Relaxed structures: SnSi6Ge7

Biaxial strain was applied to SnSi6Ge7 in the (0001) plane. Positive strain is tensile. Indices refer to the conventional cell of the ordered crystal (R3). On the cubic axes of the simpler crystal in which Si and Sn aren't told apart, (0001) is of the type {111}. The atoms and the rest of the lattice relaxed, so that the only stress is the imposed one.

SnSi6Ge7 (R3), -1.6% biaxial strain in the (0001) plane, relaxed in PBEsol (GPAW):
{"group": "R3", "cell": {"a": 10.359, "c": 9.818}, "sites": [["Ge", "3a", 0, 0, 0.5902], ["Ge", "9b", 0.0459, 0.2388, 0.2722], ["Ge", "9b", 0.1321, 0.7201, 0.6169], ["Si", "9b", 0.0458, 0.2377, 0.5179], ["Si", "9b", 0.1411, 0.7124, 0.861], ["Sn", "3a", 0, 0, 0.8558]]}

SnSi6Ge7 (R3), -0.8% biaxial strain in the (0001) plane, relaxed in PBEsol (GPAW):
{"group": "R3", "cell": {"a": 10.443, "c": 9.783}, "sites": [["Ge", "3a", 0, 0, 0.59], ["Ge", "9b", 0.046, 0.2387, 0.2717], ["Ge", "9b", 0.132, 0.72, 0.6162], ["Si", "9b", 0.0458, 0.2374, 0.5185], ["Si", "9b", 0.1412, 0.7124, 0.8613], ["Sn", "3a", 0, 0, 0.8567]]}

SnSi6Ge7 (R3), +0.8% biaxial strain in the (0001) plane, relaxed in PBEsol (GPAW):
{"group": "R3", "cell": {"a": 10.612, "c": 9.716}, "sites": [["Ge", "3a", 0, 0, 0.5894], ["Ge", "9b", 0.0461, 0.2387, 0.2708], ["Ge", "9b", 0.1319, 0.7197, 0.6149], ["Si", "9b", 0.0457, 0.2369, 0.5197], ["Si", "9b", 0.1414, 0.7124, 0.862], ["Sn", "3a", 0, 0, 0.8584]]}

SnSi6Ge7 (R3), +1.6% biaxial strain in the (0001) plane, relaxed in PBEsol (GPAW):
{"group": "R3", "cell": {"a": 10.696, "c": 9.685}, "sites": [["Ge", "3a", 0, 0, 0.5891], ["Ge", "9b", 0.0462, 0.2387, 0.2704], ["Ge", "9b", 0.1319, 0.7196, 0.6142], ["Si", "9b", 0.0457, 0.2367, 0.5202], ["Si", "9b", 0.1414, 0.7124, 0.8624], ["Sn", "3a", 0, 0, 0.8592]]}

SnSi6Ge7 (R3), +1.6% biaxial strain in the (0001) plane, other dimensions held, relaxed in PBEsol (GPAW):
{"group": "R3", "cell": {"a": 10.696, "c": 9.751}, "sites": [["Ge", "3a", 0, 0, 0.5894], ["Ge", "9b", 0.0462, 0.2387, 0.2708], ["Ge", "9b", 0.1319, 0.7196, 0.6145], ["Si", "9b", 0.0457, 0.2368, 0.5199], ["Si", "9b", 0.1413, 0.7124, 0.8621], ["Sn", "3a", 0, 0, 0.8587]]}
